Relaxed structures: ZrTi3Si8

One point defect at a time was put into ZrTi3Si8: Si vacancy (site 1 of 6); Si vacancy (site 4 of 6); Zr-on-Ti antisite (site 1 of 2). The perfect cell has 24 atoms. Its lattice was held, and the atoms relaxed.

ZrTi3Si8 (Cm), relaxed in PBEsol:
{"group": "Cm", "cell": {"a": 7.12, "b": 7.165, "c": 7.08, "beta": 104.57}, "sites": [["Si", "2a", 0.001, 0.5, 0.4926], ["Si", "2a", 0.1544, 0, 0.127], ["Si", "2a", 0.1587, 0.5, 0.1244], ["Si", "2a", 0.4954, 0.5, 0.4924], ["Si", "4b", 0.098, 0.2495, 0.8928], ["Si", "4b", 0.2482, 0.2527, 0.4928], ["Ti", "2a", 0.3226, 0.5, 0.7899], ["Ti", "4b", 0.4262, 0.2495, 0.2049], ["Zr", "2a", 0.3231, 0, 0.7928]]}

A neutral Si vacancy (site 1 of 6) in ZrTi3Si8 (Cm), 24-atom cell, relaxed in PBEsol:
23
Lattice="7.1198 0 -0.0007 0 -7.1654 0 -1.7793 3.5827 -6.8522" pbc="T T T"
Si -0.936 -3.74 -6.195
Si -0.841 0.163 -6.214
Si 2.688 -3.55 -5.979
Si 2.654 -0.034 -5.965
Ti 0.848 -1.797 -5.459
Ti 4.494 -1.785 -5.45
Ti 0.935 1.801 -5.425
Ti 4.407 1.782 -5.422
Si 0.904 -3.566 -3.461
Si 4.446 -3.575 -3.474
Si 0.858 -0.016 -3.464
Si 4.472 -0.009 -3.469
Si -0.888 1.779 -3.462
Si 2.67 -5.361 -3.433
Si -0.871 -1.765 -3.446
Si 2.65 -1.819 -3.441
Ti 2.705 -3.62 -1.42
Zr 6.243 -3.566 -1.386
Zr 2.654 -0.019 -1.391
Ti 6.196 0.037 -1.41
Si 4.449 -5.373 -0.773
Si 0.889 -5.376 -0.678
Si 4.45 -1.795 -0.682

A neutral Si vacancy (site 4 of 6) in ZrTi3Si8 (Cm), 24-atom cell, relaxed in PBEsol:
23
Lattice="7.1198 0 -0.0007 0 -7.1654 0 -1.7793 3.5827 -6.8522" pbc="T T T"
Si 2.736 -3.583 -5.972
Si -0.864 0 -6.027
Si 2.638 0 -5.997
Si -0.947 -3.583 -5.877
Ti 0.898 -1.807 -5.467
Ti 4.45 -1.734 -5.481
Ti 4.45 1.734 -5.481
Ti 0.898 1.807 -5.467
Si 2.754 -5.272 -3.459
Si 0.917 -3.583 -3.482
Si 2.754 -1.893 -3.459
Si 6.205 -1.793 -3.488
Si 0.892 0 -3.498
Si 4.463 0 -3.484
Si 6.205 1.793 -3.488
Ti 2.579 -3.583 -1.382
Zr 6.255 -3.583 -1.436
Zr 2.664 0 -1.406
Ti 6.216 0 -1.434
Si 4.442 -5.36 -0.773
Si 4.442 -1.806 -0.773
Si 0.864 -5.41 -0.71
Si 0.864 -1.755 -0.71

A neutral Zr-on-Ti antisite (site 1 of 2) in ZrTi3Si8 (Cm), 24-atom cell, relaxed in PBEsol:
24
Lattice="7.1198 0 -0.0007 0 -7.1654 0 -1.7793 3.5827 -6.8522" pbc="T T T"
Si -0.951 -3.612 -6.02
Si 2.733 -3.609 -6.029
Si -0.913 0.031 -6.031
Si 2.696 0.029 -6.008
Zr 0.891 -1.795 -5.458
Ti 4.45 -1.786 -5.438
Ti 0.89 1.795 -5.442
Ti 4.451 1.787 -5.439
Si 4.432 -3.588 -3.472
Si 4.467 0.006 -3.469
Si -0.894 1.776 -3.475
Si 2.674 1.807 -3.468
Si 0.918 -3.61 -3.434
Si 2.697 -1.816 -3.425
Si 6.202 -1.766 -3.437
Si 0.866 0.026 -3.436
Ti 2.677 -3.588 -1.428
Zr 6.225 -3.581 -1.42
Zr 2.673 0.004 -1.409
Ti 6.226 0 -1.434
Si 0.862 -5.38 -0.763
Si 4.476 -5.373 -0.764
Si 0.887 -1.789 -0.774
Si 4.451 -1.795 -0.761
